Relaxed structures: LaYAgZn

In LaYAgZn, one Y atom in 8 was replaced by Sr or Zr. All runs used one cell of 32 atoms, in which the atoms and the lattice relaxed.

LaYAgZn (P4mm), relaxed in HSE06:
{"group": "P4mm", "cell": {"a": 3.7, "c": 7.461}, "sites": [["Ag", "1b", 0.5, 0.5, 0.2855], ["La", "1a", 0, 0, 0.9998], ["Y", "1a", 0, 0, 0.516], ["Zn", "1b", 0.5, 0.5, 0.7376]]}

LaYAgZn (P4mm), relaxed in HSE03:
{"group": "P4mm", "cell": {"a": 3.698, "c": 7.479}, "sites": [["Ag", "1b", 0.5, 0.5, 0.2858], ["La", "1a", 0, 0, 0.0001], ["Y", "1a", 0, 0, 0.5154], ["Zn", "1b", 0.5, 0.5, 0.7375]]}

Sr substituting for Y in LaYAgZn (P4mm), 1 in 8, relaxed in r2SCAN:
{"group": "I4mm", "cell": {"a": 10.425, "c": 14.942}, "sites": [["Ag", "8d", 0, 0.2515, 0.8552], ["Ag", "8d", 0, 0.264, 0.3608], ["La", "2a", 0, 0, 0.0017], ["La", "2a", 0, 0, 0.5001], ["La", "4b", 0, 0.5, 0.4982], ["La", "8c", 0.2497, 0.2497, 0.9996], ["Sr", "2a", 0, 0, 0.2486], ["Y", "2a", 0, 0, 0.7439], ["Y", "4b", 0, 0.5, 0.2402], ["Y", "8c", 0.2494, 0.2494, 0.7423], ["Zn", "8d", 0, 0.2483, 0.6321], ["Zn", "8d", 0, 0.2561, 0.1282]]}

Sr substituting for Y in LaYAgZn (P4mm), 1 in 8, relaxed in PBEsol:
{"group": "I4mm", "cell": {"a": 10.284, "c": 14.709}, "sites": [["Ag", "8d", 0, 0.2519, 0.8558], ["Ag", "8d", 0, 0.2645, 0.3614], ["La", "2a", 0, 0, 0.0013], ["La", "2a", 0, 0, 0.4982], ["La", "4b", 0, 0.5, 0.4989], ["La", "8c", 0.2498, 0.2498, 0.9993], ["Sr", "2a", 0, 0, 0.2488], ["Y", "2a", 0, 0, 0.7442], ["Y", "4b", 0, 0.5, 0.2399], ["Y", "8c", 0.2498, 0.2498, 0.7425], ["Zn", "8d", 0, 0.2474, 0.6318], ["Zn", "8d", 0, 0.2551, 0.1277]]}

Sr substituting for Y in LaYAgZn (P4mm), 1 in 8, relaxed in HSE06:
{"group": "I4mm", "cell": {"a": 10.544, "c": 14.912}, "sites": [["Ag", "8d", 0, 0.2511, 0.8573], ["Ag", "8d", 0, 0.263, 0.362], ["La", "2a", 0, 0, 0.0007], ["La", "2a", 0, 0, 0.5014], ["La", "4b", 0, 0.5, 0.4982], ["La", "8c", 0.2499, 0.2499, 0.9997], ["Sr", "2a", 0, 0, 0.2477], ["Y", "2a", 0, 0, 0.7432], ["Y", "4b", 0, 0.5, 0.2408], ["Y", "8c", 0.2488, 0.2488, 0.7421], ["Zn", "8d", 0, 0.249, 0.6302], ["Zn", "8d", 0, 0.2558, 0.1269]]}

Sr substituting for Y in LaYAgZn (P4mm), 1 in 8, relaxed in HSE03:
{"group": "I4mm", "cell": {"a": 10.537, "c": 14.955}, "sites": [["Ag", "8d", 0, 0.2508, 0.8568], ["Ag", "8d", 0, 0.263, 0.3618], ["La", "2a", 0, 0, 0.001], ["La", "2a", 0, 0, 0.501], ["La", "4b", 0, 0.5, 0.4983], ["La", "8c", 0.2499, 0.2499, 0.9997], ["Sr", "2a", 0, 0, 0.2479], ["Y", "2a", 0, 0, 0.7433], ["Y", "4b", 0, 0.5, 0.2409], ["Y", "8c", 0.2489, 0.2489, 0.7422], ["Zn", "8d", 0, 0.249, 0.6305], ["Zn", "8d", 0, 0.2558, 0.1271]]}

Zr substituting for Y in LaYAgZn (P4mm), 1 in 8, relaxed in r2SCAN:
{"group": "I4mm", "cell": {"a": 10.296, "c": 14.936}, "sites": [["Ag", "8d", 0, 0.2329, 0.3504], ["Ag", "8d", 0, 0.2461, 0.8572], ["La", "2a", 0, 0, 0.5021], ["La", "2a", 0, 0, 0.999], ["La", "4b", 0, 0.5, 0.0029], ["La", "8c", 0.2489, 0.2489, 0.4988], ["Y", "2a", 0, 0, 0.7402], ["Y", "4b", 0, 0.5, 0.2479], ["Y", "8c", 0.2498, 0.2498, 0.2416], ["Zn", "8d", 0, 0.2462, 0.1364], ["Zn", "8d", 0, 0.2543, 0.6328], ["Zr", "2a", 0, 0, 0.2329]]}

Zr substituting for Y in LaYAgZn (P4mm), 1 in 8, relaxed in PBEsol:
{"group": "I4mm", "cell": {"a": 10.177, "c": 14.663}, "sites": [["Ag", "8d", 0, 0.2314, 0.351], ["Ag", "8d", 0, 0.2447, 0.8579], ["La", "2a", 0, 0, 0.0001], ["La", "2a", 0, 0, 0.5029], ["La", "4b", 0, 0.5, 0.0007], ["La", "8c", 0.2487, 0.2487, 0.4991], ["Y", "2a", 0, 0, 0.7392], ["Y", "4b", 0, 0.5, 0.249], ["Y", "8c", 0.2498, 0.2498, 0.242], ["Zn", "8d", 0, 0.2491, 0.1356], ["Zn", "8d", 0, 0.2558, 0.6323], ["Zr", "2a", 0, 0, 0.2308]]}

Zr substituting for Y in LaYAgZn (P4mm), 1 in 8, relaxed in HSE06:
{"group": "I4mm", "cell": {"a": 10.387, "c": 14.951}, "sites": [["Ag", "8d", 0, 0.2346, 0.3515], ["Ag", "8d", 0, 0.2481, 0.858], ["La", "2a", 0, 0, 0.5019], ["La", "2a", 0, 0, 0.9973], ["La", "4b", 0, 0.5, 0.0029], ["La", "8c", 0.249, 0.249, 0.4994], ["Y", "2a", 0, 0, 0.7411], ["Y", "4b", 0, 0.5, 0.2453], ["Y", "8c", 0.2493, 0.2493, 0.2418], ["Zn", "8d", 0, 0.2444, 0.1355], ["Zn", "8d", 0, 0.2523, 0.632], ["Zr", "2a", 0, 0, 0.2343]]}

Zr substituting for Y in LaYAgZn (P4mm), 1 in 8, relaxed in HSE03:
{"group": "I4mm", "cell": {"a": 10.391, "c": 14.968}, "sites": [["Ag", "8d", 0, 0.2354, 0.3514], ["Ag", "8d", 0, 0.2486, 0.8581], ["La", "2a", 0, 0, 0.5015], ["La", "2a", 0, 0, 0.9978], ["La", "4b", 0, 0.5, 0.0026], ["La", "8c", 0.2491, 0.2491, 0.4994], ["Y", "2a", 0, 0, 0.7416], ["Y", "4b", 0, 0.5, 0.2454], ["Y", "8c", 0.2493, 0.2493, 0.2421], ["Zn", "8d", 0, 0.2441, 0.1355], ["Zn", "8d", 0, 0.2521, 0.6317], ["Zr", "2a", 0, 0, 0.2347]]}
